Relaxed structures: PtPdNi2Si2

In PtPdNi2Si2, every Pd atom was replaced by Co or Ru. Each began in the structure of PtPdNi2Si2, and the atoms and the lattice relaxed within its symmetry.

PtPdNi2Si2 (P4mm), relaxed in rev-vdW-DF2 (VASP):
{"group": "P4mm", "cell": {"a": 3.554, "c": 6.063}, "sites": [["Ni", "2c", 0, 0.5, 0], ["Pd", "1a", 0, 0, 0.3643], ["Pt", "1b", 0.5, 0.5, 0.6357], ["Si", "1a", 0, 0, 0.7554], ["Si", "1b", 0.5, 0.5, 0.2426]]}

PtCoNi2Si2 (P4mm), relaxed in rev-vdW-DF2 (VASP):
{"group": "P4mm", "cell": {"a": 3.47, "c": 6.003}, "sites": [["Co", "1a", 0, 0, 0.3606], ["Ni", "2c", 0, 0.5, 0.0047], ["Pt", "1b", 0.5, 0.5, 0.6354], ["Si", "1a", 0, 0, 0.7424], ["Si", "1b", 0.5, 0.5, 0.2502]]}

PtRuNi2Si2 (P4mm), relaxed in PBEsol (our DFT code):
{"group": "P4mm", "cell": {"a": 3.49, "c": 6.021}, "sites": [["Ni", "2c", 0, 0.5, 0.0007], ["Pt", "1b", 0.5, 0.5, 0.6424], ["Ru", "1a", 0, 0, 0.3579], ["Si", "1a", 0, 0, 0.7479], ["Si", "1b", 0.5, 0.5, 0.2483]]}

PtRuNi2Si2 (P4mm), relaxed in rev-vdW-DF2 (VASP):
{"group": "P4mm", "cell": {"a": 3.515, "c": 6.065}, "sites": [["Ni", "2c", 0, 0.5, 0.0008], ["Pt", "1b", 0.5, 0.5, 0.6417], ["Ru", "1a", 0, 0, 0.3584], ["Si", "1a", 0, 0, 0.7482], ["Si", "1b", 0.5, 0.5, 0.248]]}

PtRuNi2Si2 (P4mm), relaxed in HSE06 (our DFT code):
{"group": "P4mm", "cell": {"a": 3.473, "c": 6.058}, "sites": [["Ni", "2c", 0, 0.5, 0.0005], ["Pt", "1b", 0.5, 0.5, 0.6399], ["Ru", "1a", 0, 0, 0.3616], ["Si", "1a", 0, 0, 0.7506], ["Si", "1b", 0.5, 0.5, 0.2449]]}

PtCoNi2Si2 (P4mm), held on the lattice of PtPdNi2Si2, spin-polarized, relaxed in r2SCAN (our DFT code):
{"group": "P4mm", "cell": {"a": 3.543, "c": 6.02}, "sites": [["Co", "1a", 0, 0, 0.3638], ["Ni", "2c", 0, 0.5, 0.004], ["Pt", "1b", 0.5, 0.5, 0.6345], ["Si", "1a", 0, 0, 0.7465], ["Si", "1b", 0.5, 0.5, 0.245]]}

PtCoNi2Si2 (P4mm), held on the lattice of PtPdNi2Si2, spin-polarized, relaxed in PBEsol (our DFT code):
{"group": "P4mm", "cell": {"a": 3.525, "c": 6.02}, "sites": [["Co", "1a", 0, 0, 0.3607], ["Ni", "2c", 0, 0.5, 0.0043], ["Pt", "1b", 0.5, 0.5, 0.6365], ["Si", "1a", 0, 0, 0.7428], ["Si", "1b", 0.5, 0.5, 0.2492]]}

PtCoNi2Si2 (P4mm), held on the lattice of PtPdNi2Si2, spin-polarized, relaxed in rev-vdW-DF2 (VASP):
{"group": "P4mm", "cell": {"a": 3.554, "c": 6.063}, "sites": [["Co", "1a", 0, 0, 0.3613], ["Ni", "2c", 0, 0.5, 0.0046], ["Pt", "1b", 0.5, 0.5, 0.6357], ["Si", "1a", 0, 0, 0.7428], ["Si", "1b", 0.5, 0.5, 0.249]]}

PtCoNi2Si2 (P4mm), held on the lattice of PtPdNi2Si2, spin-polarized, relaxed in HSE06 (our DFT code):
{"group": "P4mm", "cell": {"a": 3.527, "c": 6.017}, "sites": [["Co", "1a", 0, 0, 0.3712], ["Ni", "2c", 0, 0.5, 0.0025], ["Pt", "1b", 0.5, 0.5, 0.6316], ["Si", "1a", 0, 0, 0.7486], ["Si", "1b", 0.5, 0.5, 0.2415]]}
